Relaxed structures: SnBi4Te7

Biaxial strain was applied to SnBi4Te7 in the (0001) plane. Positive strain is tensile. Indices refer to the conventional cell of the ordered crystal (P-3m1). The atoms and the rest of the lattice relaxed, so that the only stress is the imposed one.

SnBi4Te7 (P-3m1), +1.2% biaxial strain in the (0001) plane, relaxed in rev-vdW-DF2 (VASP):
{"group": "P-3m1", "cell": {"a": 4.492, "c": 23.807}, "sites": [["Bi", "2d", "1/3", "2/3", 0.1627], ["Bi", "2d", "1/3", "2/3", 0.4156], ["Sn", "1a", 0, 0, 0], ["Te", "1b", 0, 0, 0.5], ["Te", "2c", 0, 0, 0.234], ["Te", "2d", "1/3", "2/3", 0.656], ["Te", "2d", "1/3", "2/3", 0.9224]]}

SnBi4Te7 (P-3m1), +2.4% biaxial strain in the (0001) plane, relaxed in rev-vdW-DF2 (VASP):
{"group": "P-3m1", "cell": {"a": 4.545, "c": 23.48}, "sites": [["Bi", "2d", "1/3", "2/3", 0.1631], ["Bi", "2d", "1/3", "2/3", 0.4154], ["Sn", "1a", 0, 0, 0], ["Te", "1b", 0, 0, 0.5], ["Te", "2c", 0, 0, 0.2342], ["Te", "2d", "1/3", "2/3", 0.656], ["Te", "2d", "1/3", "2/3", 0.9223]]}

SnBi4Te7 (P-3m1), +3.6% biaxial strain in the (0001) plane, relaxed in rev-vdW-DF2 (VASP):
{"group": "P-3m1", "cell": {"a": 4.598, "c": 23.145}, "sites": [["Bi", "2d", "1/3", "2/3", 0.1634], ["Bi", "2d", "1/3", "2/3", 0.4152], ["Sn", "1a", 0, 0, 0], ["Te", "1b", 0, 0, 0.5], ["Te", "2c", 0, 0, 0.2344], ["Te", "2d", "1/3", "2/3", 0.6561], ["Te", "2d", "1/3", "2/3", 0.9222]]}

SnBi4Te7 (P-3m1), +3.6% biaxial strain in the (0001) plane, other dimensions held, relaxed in rev-vdW-DF2 (VASP):
{"group": "P-3m1", "cell": {"a": 4.598, "c": 24.13}, "sites": [["Bi", "2d", "1/3", "2/3", 0.1601], ["Bi", "2d", "1/3", "2/3", 0.417], ["Sn", "1a", 0, 0, 0], ["Te", "1b", 0, 0, 0.5], ["Te", "2c", 0, 0, 0.2289], ["Te", "2d", "1/3", "2/3", 0.6522], ["Te", "2d", "1/3", "2/3", 0.9236]]}
